Trigonal CsRbSF6 from first principles

This crystal was derived from CsRbTeF6 (P3) by replacing Te by S.

We optimised the atoms and lattice with plane-wave r2SCAN in our DFT code, keeping the symmetry. For comparison we relaxed it with the hybrid HSE06 (our DFT code), PBEsol (our DFT code) and the machine-learned potential PET-MAD-S 1.6.

Computing times, on virtual CPUs of a shared AMD EPYC server
Method | k-points | One run
r2SCAN (our DFT code) | 6×6×7 | 56 s on 1 CPU
PBEsol (our DFT code) | 6×6×7 | 40 s on 1 CPU
r2SCAN+rVV10 (VASP) | 6×6×7 | not given
OFR2 (VASP) | 6×6×7 | not given
HSE06 (our DFT code) | 6×6×7 | 64 s on 4 CPUs
PET-MAD-S 1.6 | n/a | under 1 s on 1 CPU
One run is the wall time to compute the 9-atom cell from scratch, at fixed geometry with those k-points, plus any analysis of its bands, orbitals and charges, which differs between methods.

A machine-learned potential finds that this structure, once disturbed, distorts and gains at least 16 meV per atom. The formation energy's elemental references include the S8 molecule.

Trigonal, P3m1 (No. 156), with a = 6.247 Å, c = 4.591 Å
F 3d (0.0065, 0.5033, 0.102), 3d (0.4174, 0.2087, 0.515)
Rb 1b (1/3, 2/3, 0.603)
S 1c (2/3, 1/3, 0.295)
Cs 1a (0, 0, 0.016)

S has 6 F at 1.69 to 2.04 Å.

Property | r2SCAN | HSE06 | PBEsol | PET-MAD-S 1.6
Band gap (eV) | 4.70 | 5.68 | 3.96 | n/a
Formation energy (eV/atom) | −2.255 | −2.111 | −2.166 | −2.290
Volume per atom (Å³) | 17.24 | 18.10 | 17.17 | 17.20
Harmonic-mean electron mass (m_e) | n/a | 0.900 | 1.299 | n/a
Highest TO phonon at Γ (cm⁻¹) | 614 | 678 | 576 | 609

In r2SCAN the gap is indirect; the valence edge is mainly F p.

At 0 K, r2SCAN finds no imaginary vibration at the zone centre, though PBEsol finds it unstable against strain.